Relaxed structures: Sc7InN8

In Sc7InN8, every In atom was replaced by Al or Ga. Each began in the structure of Sc7InN8, and the atoms and the lattice relaxed within its symmetry.

Sc7InN8 (P4/mmm), relaxed in PBEsol (our DFT code):
{"group": "P4/mmm", "cell": {"a": 3.172, "c": 18.018}, "sites": [["In", "1d", 0.5, 0.5, 0.5], ["N", "1a", 0, 0, 0], ["N", "1b", 0, 0, 0.5], ["N", "2g", 0, 0, 0.2476], ["N", "2h", 0.5, 0.5, 0.1236], ["N", "2h", 0.5, 0.5, 0.369], ["Sc", "1c", 0.5, 0.5, 0], ["Sc", "2g", 0, 0, 0.1237], ["Sc", "2g", 0, 0, 0.3715], ["Sc", "2h", 0.5, 0.5, 0.2472]]}

Sc7InN8 (P4/mmm), relaxed in r2SCAN (our DFT code):
{"group": "P4/mmm", "cell": {"a": 3.193, "c": 18.121}, "sites": [["In", "1d", 0.5, 0.5, 0.5], ["N", "1a", 0, 0, 0], ["N", "1b", 0, 0, 0.5], ["N", "2g", 0, 0, 0.2479], ["N", "2h", 0.5, 0.5, 0.1238], ["N", "2h", 0.5, 0.5, 0.3698], ["Sc", "1c", 0.5, 0.5, 0], ["Sc", "2g", 0, 0, 0.1239], ["Sc", "2g", 0, 0, 0.372], ["Sc", "2h", 0.5, 0.5, 0.2476]]}

Sc7InN8 (P4/mmm), relaxed in SG4 (VASP):
{"group": "P4/mmm", "cell": {"a": 3.175, "c": 18.029}, "sites": [["In", "1d", 0.5, 0.5, 0.5], ["N", "1a", 0, 0, 0], ["N", "1b", 0, 0, 0.5], ["N", "2g", 0, 0, 0.2477], ["N", "2h", 0.5, 0.5, 0.1237], ["N", "2h", 0.5, 0.5, 0.3693], ["Sc", "1c", 0.5, 0.5, 0], ["Sc", "2g", 0, 0, 0.1237], ["Sc", "2g", 0, 0, 0.3717], ["Sc", "2h", 0.5, 0.5, 0.2473]]}

Sc7InN8 (P4/mmm), relaxed in PBE0 (our DFT code):
{"group": "P4/mmm", "cell": {"a": 3.185, "c": 18.074}, "sites": [["In", "1d", 0.5, 0.5, 0.5], ["N", "1a", 0, 0, 0], ["N", "1b", 0, 0, 0.5], ["N", "2g", 0, 0, 0.2481], ["N", "2h", 0.5, 0.5, 0.1239], ["N", "2h", 0.5, 0.5, 0.3701], ["Sc", "1c", 0.5, 0.5, 0], ["Sc", "2g", 0, 0, 0.1239], ["Sc", "2g", 0, 0, 0.3723], ["Sc", "2h", 0.5, 0.5, 0.2478]]}

Sc7AlN8 (P4/mmm), relaxed in PBEsol (our DFT code):
{"group": "P4/mmm", "cell": {"a": 3.137, "c": 17.634}, "sites": [["Al", "1d", 0.5, 0.5, 0.5], ["N", "1a", 0, 0, 0], ["N", "1b", 0, 0, 0.5], ["N", "2g", 0, 0, 0.2537], ["N", "2h", 0.5, 0.5, 0.1272], ["N", "2h", 0.5, 0.5, 0.3832], ["Sc", "1c", 0.5, 0.5, 0], ["Sc", "2g", 0, 0, 0.127], ["Sc", "2g", 0, 0, 0.381], ["Sc", "2h", 0.5, 0.5, 0.2541]]}

Sc7AlN8 (P4/mmm), relaxed in r2SCAN (our DFT code):
{"group": "P4/mmm", "cell": {"a": 3.158, "c": 17.733}, "sites": [["Al", "1d", 0.5, 0.5, 0.5], ["N", "1a", 0, 0, 0], ["N", "1b", 0, 0, 0.5], ["N", "2g", 0, 0, 0.2541], ["N", "2h", 0.5, 0.5, 0.1274], ["N", "2h", 0.5, 0.5, 0.3843], ["Sc", "1c", 0.5, 0.5, 0], ["Sc", "2g", 0, 0, 0.1273], ["Sc", "2g", 0, 0, 0.3819], ["Sc", "2h", 0.5, 0.5, 0.2547]]}

Sc7AlN8 (P4/mmm), relaxed in SG4 (VASP):
{"group": "P4/mmm", "cell": {"a": 3.14, "c": 17.647}, "sites": [["Al", "1d", 0.5, 0.5, 0.5], ["N", "1a", 0, 0, 0], ["N", "1b", 0, 0, 0.5], ["N", "2g", 0, 0, 0.2537], ["N", "2h", 0.5, 0.5, 0.1272], ["N", "2h", 0.5, 0.5, 0.3834], ["Sc", "1c", 0.5, 0.5, 0], ["Sc", "2g", 0, 0, 0.127], ["Sc", "2g", 0, 0, 0.3811], ["Sc", "2h", 0.5, 0.5, 0.2542]]}

Sc7AlN8 (P4/mmm), relaxed in PBE0 (our DFT code):
{"group": "P4/mmm", "cell": {"a": 3.151, "c": 17.702}, "sites": [["Al", "1d", 0.5, 0.5, 0.5], ["N", "1a", 0, 0, 0], ["N", "1b", 0, 0, 0.5], ["N", "2g", 0, 0, 0.2541], ["N", "2h", 0.5, 0.5, 0.1275], ["N", "2h", 0.5, 0.5, 0.3841], ["Sc", "1c", 0.5, 0.5, 0], ["Sc", "2g", 0, 0, 0.1273], ["Sc", "2g", 0, 0, 0.3821], ["Sc", "2h", 0.5, 0.5, 0.2547]]}

Sc7GaN8 (P4/mmm), relaxed in PBEsol (our DFT code):
{"group": "P4/mmm", "cell": {"a": 3.146, "c": 17.723}, "sites": [["Ga", "1d", 0.5, 0.5, 0.5], ["N", "1a", 0, 0, 0], ["N", "1b", 0, 0, 0.5], ["N", "2g", 0, 0, 0.2522], ["N", "2h", 0.5, 0.5, 0.1263], ["N", "2h", 0.5, 0.5, 0.3789], ["Sc", "1c", 0.5, 0.5, 0], ["Sc", "2g", 0, 0, 0.1262], ["Sc", "2g", 0, 0, 0.3794], ["Sc", "2h", 0.5, 0.5, 0.2524]]}

Sc7GaN8 (P4/mmm), relaxed in r2SCAN (our DFT code):
{"group": "P4/mmm", "cell": {"a": 3.168, "c": 17.818}, "sites": [["Ga", "1d", 0.5, 0.5, 0.5], ["N", "1a", 0, 0, 0], ["N", "1b", 0, 0, 0.5], ["N", "2g", 0, 0, 0.2527], ["N", "2h", 0.5, 0.5, 0.1266], ["N", "2h", 0.5, 0.5, 0.38], ["Sc", "1c", 0.5, 0.5, 0], ["Sc", "2g", 0, 0, 0.1265], ["Sc", "2g", 0, 0, 0.3803], ["Sc", "2h", 0.5, 0.5, 0.2529]]}

Sc7GaN8 (P4/mmm), relaxed in SG4 (VASP):
{"group": "P4/mmm", "cell": {"a": 3.149, "c": 17.736}, "sites": [["Ga", "1d", 0.5, 0.5, 0.5], ["N", "1a", 0, 0, 0], ["N", "1b", 0, 0, 0.5], ["N", "2g", 0, 0, 0.2523], ["N", "2h", 0.5, 0.5, 0.1263], ["N", "2h", 0.5, 0.5, 0.379], ["Sc", "1c", 0.5, 0.5, 0], ["Sc", "2g", 0, 0, 0.1262], ["Sc", "2g", 0, 0, 0.3795], ["Sc", "2h", 0.5, 0.5, 0.2524]]}

Sc7GaN8 (P4/mmm), relaxed in PBE0 (our DFT code):
{"group": "P4/mmm", "cell": {"a": 3.16, "c": 17.779}, "sites": [["Ga", "1d", 0.5, 0.5, 0.5], ["N", "1a", 0, 0, 0], ["N", "1b", 0, 0, 0.5], ["N", "2g", 0, 0, 0.2528], ["N", "2h", 0.5, 0.5, 0.1266], ["N", "2h", 0.5, 0.5, 0.3801], ["Sc", "1c", 0.5, 0.5, 0], ["Sc", "2g", 0, 0, 0.1266], ["Sc", "2g", 0, 0, 0.3804], ["Sc", "2h", 0.5, 0.5, 0.253]]}

Sc7GaN8 (P4/mmm), held on the lattice of Sc7InN8, relaxed in HSE06 (our DFT code):
{"group": "P4/mmm", "cell": {"a": 3.186, "c": 18.073}, "sites": [["Ga", "1d", 0.5, 0.5, 0.5], ["N", "1a", 0, 0, 0], ["N", "1b", 0, 0, 0.5], ["N", "2g", 0, 0, 0.2528], ["N", "2h", 0.5, 0.5, 0.1266], ["N", "2h", 0.5, 0.5, 0.3803], ["Sc", "1c", 0.5, 0.5, 0], ["Sc", "2g", 0, 0, 0.1266], ["Sc", "2g", 0, 0, 0.3808], ["Sc", "2h", 0.5, 0.5, 0.253]]}

Sc7GaN8 (P4/mmm), held on the lattice of Sc7InN8, relaxed in PBEsol (our DFT code):
{"group": "P4/mmm", "cell": {"a": 3.172, "c": 18.018}, "sites": [["Ga", "1d", 0.5, 0.5, 0.5], ["N", "1a", 0, 0, 0], ["N", "1b", 0, 0, 0.5], ["N", "2g", 0, 0, 0.2521], ["N", "2h", 0.5, 0.5, 0.1263], ["N", "2h", 0.5, 0.5, 0.3788], ["Sc", "1c", 0.5, 0.5, 0], ["Sc", "2g", 0, 0, 0.1262], ["Sc", "2g", 0, 0, 0.3796], ["Sc", "2h", 0.5, 0.5, 0.2523]]}

Sc7GaN8 (P4/mmm), held on the lattice of Sc7InN8, relaxed in r2SCAN (our DFT code):
{"group": "P4/mmm", "cell": {"a": 3.193, "c": 18.122}, "sites": [["Ga", "1d", 0.5, 0.5, 0.5], ["N", "1a", 0, 0, 0], ["N", "1b", 0, 0, 0.5], ["N", "2g", 0, 0, 0.2527], ["N", "2h", 0.5, 0.5, 0.1266], ["N", "2h", 0.5, 0.5, 0.3801], ["Sc", "1c", 0.5, 0.5, 0], ["Sc", "2g", 0, 0, 0.1265], ["Sc", "2g", 0, 0, 0.3806], ["Sc", "2h", 0.5, 0.5, 0.2529]]}

Sc7GaN8 (P4/mmm), held on the lattice of Sc7InN8, relaxed in SG4 (VASP):
{"group": "P4/mmm", "cell": {"a": 3.175, "c": 18.028}, "sites": [["Ga", "1d", 0.5, 0.5, 0.5], ["N", "1a", 0, 0, 0], ["N", "1b", 0, 0, 0.5], ["N", "2g", 0, 0, 0.2522], ["N", "2h", 0.5, 0.5, 0.1263], ["N", "2h", 0.5, 0.5, 0.379], ["Sc", "1c", 0.5, 0.5, 0], ["Sc", "2g", 0, 0, 0.1262], ["Sc", "2g", 0, 0, 0.3797], ["Sc", "2h", 0.5, 0.5, 0.2523]]}

Sc7GaN8 (P4/mmm), held on the lattice of Sc7InN8, relaxed in PBE0 (our DFT code):
{"group": "P4/mmm", "cell": {"a": 3.185, "c": 18.074}, "sites": [["Ga", "1d", 0.5, 0.5, 0.5], ["N", "1a", 0, 0, 0], ["N", "1b", 0, 0, 0.5], ["N", "2g", 0, 0, 0.2528], ["N", "2h", 0.5, 0.5, 0.1267], ["N", "2h", 0.5, 0.5, 0.3803], ["Sc", "1c", 0.5, 0.5, 0], ["Sc", "2g", 0, 0, 0.1266], ["Sc", "2g", 0, 0, 0.3809], ["Sc", "2h", 0.5, 0.5, 0.253]]}
